Relaxed structures: ScFeCo2Sb2

In ScFeCo2Sb2, one Fe atom in 4 was replaced by Ru or Pt. All runs used one cell of 24 atoms, in which the atoms and the lattice relaxed.

Ru substituting for Fe in ScFeCo2Sb2 (Pmn21), 1 in 4, spin-polarized, relaxed in r2SCAN:
24
Lattice="4.2102 0.0008 5.9321 -4.2102 0.0008 5.9321 0 -8.314 -0.0011" pbc="T T T"
Sb 0 -3.106 2.836
Sb 0 -7.235 2.941
Co 0 -5.089 4.317
Co 0 -1.156 4.45
Sb -2.088 -5.195 5.8
Sb 2.088 -5.195 5.8
Fe 0 -3.16 5.825
Sc 0 -7.293 5.916
Sb -2.072 -1.077 5.931
Sb 2.072 -1.077 5.931
Co -2.133 -3.213 7.286
Co 2.133 -3.213 7.286
Co -2.105 -7.148 7.424
Co 2.105 -7.148 7.424
Sb 0 -3.151 8.701
Fe -2.126 -5.169 8.818
Fe 2.126 -5.169 8.818
Sb 0 -7.2 8.892
Sc -2.087 -1.007 8.895
Sc 2.087 -1.007 8.895
Co 0 -5.065 10.302
Co 0 -1.215 10.439
Ru 0 -3.156 11.762
Sc 0 -7.299 11.852

Ru substituting for Fe in ScFeCo2Sb2 (Pmn21), 1 in 4, spin-polarized, relaxed in PBEsol:
24
Lattice="4.1799 0.0013 5.8863 -4.1799 0.0013 5.8863 0 -8.2161 -0.0018" pbc="T T T"
Sb 0 -3.091 2.801
Sb 0 -7.142 2.924
Co 0 -5.031 4.299
Co 0 -1.144 4.417
Sb -2.077 -5.118 5.74
Sb 2.077 -5.118 5.74
Fe 0 -3.108 5.784
Sc 0 -7.199 5.869
Sb -2.058 -1.064 5.887
Sb 2.058 -1.064 5.887
Co -2.111 -3.173 7.243
Co 2.111 -3.173 7.243
Co -2.089 -7.062 7.368
Co 2.089 -7.062 7.368
Sb 0 -3.123 8.627
Fe -2.107 -5.12 8.748
Fe 2.107 -5.12 8.748
Sb 0 -7.119 8.825
Sc -2.076 -1.001 8.823
Sc 2.076 -1.001 8.823
Co 0 -5.017 10.216
Co 0 -1.187 10.349
Ru 0 -3.109 11.677
Sc 0 -7.208 11.759

Pt substituting for Fe in ScFeCo2Sb2 (Pmn21), 1 in 4, spin-polarized, relaxed in r2SCAN:
24
Lattice="4.2198 0.0101 5.9511 -4.2198 0.0101 5.9511 0 -8.339 -0.0141" pbc="T T T"
Sb 0 -7.247 2.943
Sb 0 -3.11 2.878
Co 0 -5.109 4.328
Co 0 -1.147 4.467
Sb -2.078 -5.215 5.804
Sb 2.078 -5.215 5.804
Fe 0 -3.166 5.838
Sc 0 -7.306 5.924
Sb -2.071 -1.055 5.95
Sb 2.071 -1.055 5.95
Co -2.129 -3.217 7.313
Co 2.129 -3.217 7.313
Co -2.109 -7.157 7.438
Co 2.109 -7.157 7.438
Sb 0 -3.142 8.715
Fe -2.133 -5.162 8.837
Fe 2.133 -5.162 8.837
Sb 0 -7.214 8.899
Sc -2.1 -0.994 8.922
Sc 2.1 -0.994 8.922
Co 0 -5.099 10.294
Co 0 -1.165 10.44
Pt 0 -3.167 11.813
Sc 0 -7.297 11.878

Pt substituting for Fe in ScFeCo2Sb2 (Pmn21), 1 in 4, spin-polarized, relaxed in PBEsol:
24
Lattice="4.1925 0.0093 5.8961 -4.1925 0.0093 5.8961 0 -8.2339 -0.013" pbc="T T T"
Sb 0 -3.09 2.836
Sb 0 -7.148 2.924
Co 0 -5.046 4.301
Co 0 -1.141 4.433
Sb -2.071 -5.135 5.729
Sb 2.071 -5.135 5.729
Fe 0 -3.118 5.775
Sc 0 -7.21 5.873
Sb -2.059 -1.047 5.901
Sb 2.059 -1.047 5.901
Co -2.103 -3.184 7.261
Co 2.103 -3.184 7.261
Co -2.093 -7.058 7.378
Co 2.093 -7.058 7.378
Sb 0 -3.108 8.633
Sb 0 -7.132 8.82
Fe -2.114 -5.111 8.75
Fe 2.114 -5.111 8.75
Sc -2.091 -0.987 8.842
Sc 2.091 -0.987 8.842
Co 0 -5.048 10.188
Co 0 -1.128 10.334
Pt 0 -3.113 11.715
Sc 0 -7.205 11.771
